Crystal record: LaAu2GeSi (I4mm)

LaAu2GeSi was derived from LaCu2GeSi (I4mm) by replacing Cu by Au.

The geometry is from r2SCAN (500 eV cutoff) under symmetry constraints. Values from the hybrid HSE06, PBEsol and the machine-learned potential SevenNet-l3i5 follow a separate relaxation.

Computing times, on virtual CPUs of a shared AMD EPYC server
Method | k-points | One run
r2SCAN | 10×10×10 | 57 s on 1 CPU
PBEsol | 10×10×10 | 43 s on 1 CPU
r2SCAN+SOC | 10×10×10 | 2.1 min on 1 CPU
HISS | 8×8×8 | 55 s on 6 CPUs
HSE06 | 8×8×8 | 1.8 min on 6 CPUs
SevenNet-l3i5 | n/a | under 1 s on 1 CPU
One run is the wall time to compute the 5-atom cell from scratch, at fixed geometry with those k-points, plus any analysis of its bands, orbitals and charges, which differs between methods.

HSE06 tends to make a metal's bands too wide and its moments too large, so a GGA is often nearer to measurement. The density of states is a broadened average over interpolated bands, and can be 20% or more from the value at the Fermi level itself.

Property | Method and value
Formation energy (eV/atom) | r2SCAN gives −0.677, HSE06 gives −0.684, PBEsol gives −0.693, SevenNet-l3i5 gives −0.631
Volume per atom (Å³) | r2SCAN gives 20.26, HSE06 gives 20.14, PBEsol gives 19.70, SevenNet-l3i5 gives 20.74
Bulk modulus (GPa) | HSE06 gives 108, PBEsol gives 112, SevenNet-l3i5 gives 94
Density of states at E_F (states/eV per atom) | r2SCAN gives 0.27, HSE06 gives 0.23, PBEsol gives 0.28
Shear modulus (GPa) | HSE06 gives 53, PBEsol gives 50, SevenNet-l3i5 gives 23
Debye temperature from elasticity (K) | HSE06 gives 275, PBEsol gives 266, SevenNet-l3i5 gives 183

It has no band gap in r2SCAN. It has none in HISS or HSE06 either.

At 0 K, r2SCAN finds no imaginary vibration at the zone centre.

The crystal is tetragonal (I4mm). Its primitive cell in JSON:
{"lattice_angstrom": [[-4.416, 0.0, 0.0], [0.0, 4.416, 0.0], [2.208, -2.208, -5.1936]], "species": ["Si", "Au", "Au", "Ge", "La"], "fractional": [[0.3777, 0.3777, 0.7554], [0.7583, 0.2583, 0.5167], [0.2583, 0.7583, 0.5167], [0.6103, 0.6103, 0.2206], [0.0019, 0.0019, 0.0039]]}